Orthorhombic NiGaF5 from first principles

This crystal was built from ZnGaF5 (Immm) by replacing Zn by Ni.

Method
We optimised the atoms and lattice with plane-wave r2SCAN in VASP, keeping the symmetry. We then ran the hybrid HSE06 (VASP) on the result. For comparison we relaxed it with PBEsol (GPAW).

Computing times, on virtual CPUs of a shared Intel Xeon server
Method | k-points | One run
r2SCAN (VASP) | 8×8×8 | not given
r2SCAN (GPAW) | 8×8×8 | 12 min on 8 CPUs
PBEsol (GPAW) | 8×8×8 | 3.8 min on 6 CPUs
HLE17 (VASP) | 8×8×8 | not given
r2SCANh (VASP) | 4×4×4 | not given
HSE06 (VASP) | 4×4×4 | not given
PBEsol+DMFT (w2dynamics) | 10×10×10 | not given
One run is the wall time to compute the 7-atom cell from scratch, at fixed geometry with those k-points, plus any analysis of its bands, orbitals and charges, which differs between methods. DMFT's k-points and times are for primitive cells, which can have fewer atoms, and one run covers its bands and all the iterations of its loop.

A machine-learned potential finds that this structure, once disturbed, distorts and gains at least 20 meV per atom. The spins were started parallel, and another order may lie lower.

Structure
The crystal is orthorhombic (Immm). Its primitive cell in fractional coordinates:
a, b, c = 5.226, 5.226, 5.226 Å; α, β, γ = 139.11°, 106.79°, 87.43°
F 0.5 0 0.5
F 0.8065 0.5 0.3065
F 0.1935 0.5 0.6935
F 0.2512 0.2512 0
F 0.7488 0.7488 0
Ni 0 0 0
Ga 0.5 0.5 0

Stability
At 0 K, the machine-learned potential MACE-MPA-0 finds it unstable, with imaginary vibration at the zone centre (down to 38i cm⁻¹).

Properties
Property | Method and value
Band gap (eV) | r2SCAN gives 2.41, HSE06 gives 5.49, PBEsol gives 0.41
Formation energy (eV/atom) | r2SCAN gives −2.527, PBEsol gives −2.062
Spin moment per atom (μB) | r2SCAN gives 0.29, HSE06 gives 0.29, PBEsol gives 0.29
Volume per atom (Å³) | r2SCAN gives 12.28, PBEsol gives 12.57

In r2SCAN the valence edge is mainly Ni d; the conduction edge is mainly Ni d. In GPAW, r2SCAN gives a band gap of 2.77 eV. The Bethe-Salpeter method HSE06+BSE in the program VASP has no result, as its attraction between an electron and a hole came out nearly as large as the gap, or larger. Dynamical mean-field theory (PBEsol+DMFT in w2dynamics; U = 8.9 eV and J = 0.93 eV on Ni d; a static U of 12 eV on F p) describes the paramagnet at 600 K. Such results depend on U and J, and a gap is typically 0.6 eV off. The paramagnet is an insulator, whose states are 87% Ni d just below the gap and 90% just above. It has a gap of about 6.8 eV and unscreened d moments of up to 1.9 μB.